Relaxed structures: HfTa4NbC6

A uniaxial stress strained HfTa4NbC6 along [11-20]. Positive strain is tensile. The atoms and the rest of the lattice relaxed, so that the only stress is the imposed one.

HfTa4NbC6 (P3m1), relaxed in PBEsol (VASP):
{"group": "P3m1", "cell": {"a": 3.16, "c": 15.483}, "sites": [["C", "1a", 0, 0, 0.0861], ["C", "1a", 0, 0, 0.5798], ["C", "1b", "1/3", "2/3", 0.2508], ["C", "1b", "1/3", "2/3", 0.746], ["C", "1c", "2/3", "1/3", 0.4158], ["C", "1c", "2/3", "1/3", 0.9215], ["Hf", "1a", 0, 0, 0.8331], ["Nb", "1c", "2/3", "1/3", 0.6634], ["Ta", "1a", 0, 0, 0.3332], ["Ta", "1b", "1/3", "2/3", 0.0034], ["Ta", "1b", "1/3", "2/3", 0.499], ["Ta", "1c", "2/3", "1/3", 0.168]]}

HfTa4NbC6 (P3m1), -2.4% uniaxial strain along [11-20], relaxed in PBEsol (VASP):
{"group": "Cm", "cell": {"a": 5.501, "b": 3.084, "c": 15.587, "beta": 90.37}, "sites": [["C", "2a", 0.0002, 0, 0.7461], ["C", "2a", 0.1666, 0.5, 0.9214], ["C", "2a", 0.1667, 0.5, 0.4159], ["C", "2a", 0.3331, 0, 0.5798], ["C", "2a", 0.3335, 0, 0.086], ["C", "2a", 0.4999, 0.5, 0.2507], ["Hf", "2a", 0.3333, 0, 0.8331], ["Nb", "2a", 0.1666, 0.5, 0.6635], ["Ta", "2a", 0.0001, 0, 0.0033], ["Ta", "2a", 0.0004, 0, 0.499], ["Ta", "2a", 0.1664, 0.5, 0.1679], ["Ta", "2a", 0.3333, 0, 0.3332]]}

HfTa4NbC6 (P3m1), -1.2% uniaxial strain along [11-20], relaxed in PBEsol (VASP):
{"group": "Cm", "cell": {"a": 5.487, "b": 3.122, "c": 15.533, "beta": 90.17}, "sites": [["C", "2a", 0.0001, 0, 0.7461], ["C", "2a", 0.1666, 0.5, 0.9215], ["C", "2a", 0.1667, 0.5, 0.4159], ["C", "2a", 0.3332, 0, 0.5798], ["C", "2a", 0.3334, 0, 0.0861], ["C", "2a", 0.5, 0.5, 0.2507], ["Hf", "2a", 0.3333, 0, 0.8331], ["Nb", "2a", 0.1666, 0.5, 0.6634], ["Ta", "2a", 0.0001, 0, 0.0033], ["Ta", "2a", 0.0002, 0, 0.499], ["Ta", "2a", 0.1665, 0.5, 0.168], ["Ta", "2a", 0.3333, 0, 0.3332]]}

HfTa4NbC6 (P3m1), +1.2% uniaxial strain along [11-20], relaxed in PBEsol (VASP):
{"group": "Cm", "cell": {"a": 5.458, "b": 3.198, "c": 15.435, "beta": 90.15}, "sites": [["C", "2a", 0.0002, 0, 0.746], ["C", "2a", 0.1666, 0.5, 0.5797], ["C", "2a", 0.1667, 0.5, 0.0861], ["C", "2a", 0.3332, 0, 0.9216], ["C", "2a", 0.3333, 0, 0.4158], ["C", "2a", 0.5, 0.5, 0.2508], ["Hf", "2a", 0.1666, 0.5, 0.8331], ["Nb", "2a", 0.3333, 0, 0.6633], ["Ta", "2a", 0, 0, 0.0034], ["Ta", "2a", 0.0003, 0, 0.4989], ["Ta", "2a", 0.1666, 0.5, 0.3332], ["Ta", "2a", 0.3332, 0, 0.168]]}

HfTa4NbC6 (P3m1), +2.4% uniaxial strain along [11-20], relaxed in PBEsol (VASP):
{"group": "Cm", "cell": {"a": 5.444, "b": 3.236, "c": 15.388, "beta": 90.29}, "sites": [["C", "2a", 0.0003, 0, 0.746], ["C", "2a", 0.1666, 0.5, 0.5796], ["C", "2a", 0.1667, 0.5, 0.0862], ["C", "2a", 0.3332, 0, 0.9216], ["C", "2a", 0.3334, 0, 0.4158], ["C", "2a", 0.4999, 0.5, 0.2508], ["Hf", "2a", 0.1666, 0.5, 0.8331], ["Nb", "2a", 0.3334, 0, 0.6632], ["Ta", "2a", 0.0004, 0, 0.4989], ["Ta", "2a", 0.1665, 0.5, 0.3332], ["Ta", "2a", 0.3331, 0, 0.1681], ["Ta", "2a", 0.4999, 0.5, 0.0035]]}

HfTa4NbC6 (P3m1), +2.4% uniaxial strain along [11-20], other dimensions held, relaxed in PBEsol (VASP):
{"group": "Cm", "cell": {"a": 5.473, "b": 3.236, "c": 15.483, "beta": 90.0}, "sites": [["C", "2a", 0.0002, 0, 0.746], ["C", "2a", 0.1664, 0.5, 0.5795], ["C", "2a", 0.1668, 0.5, 0.0862], ["C", "2a", 0.3333, 0, 0.4157], ["C", "2a", 0.3333, 0, 0.9217], ["C", "2a", 0.4999, 0.5, 0.2508], ["Hf", "2a", 0.1666, 0.5, 0.8331], ["Nb", "2a", 0.3331, 0, 0.6632], ["Ta", "2a", 0.0002, 0, 0.0036], ["Ta", "2a", 0.0004, 0, 0.4989], ["Ta", "2a", 0.1665, 0.5, 0.3331], ["Ta", "2a", 0.3332, 0, 0.1681]]}
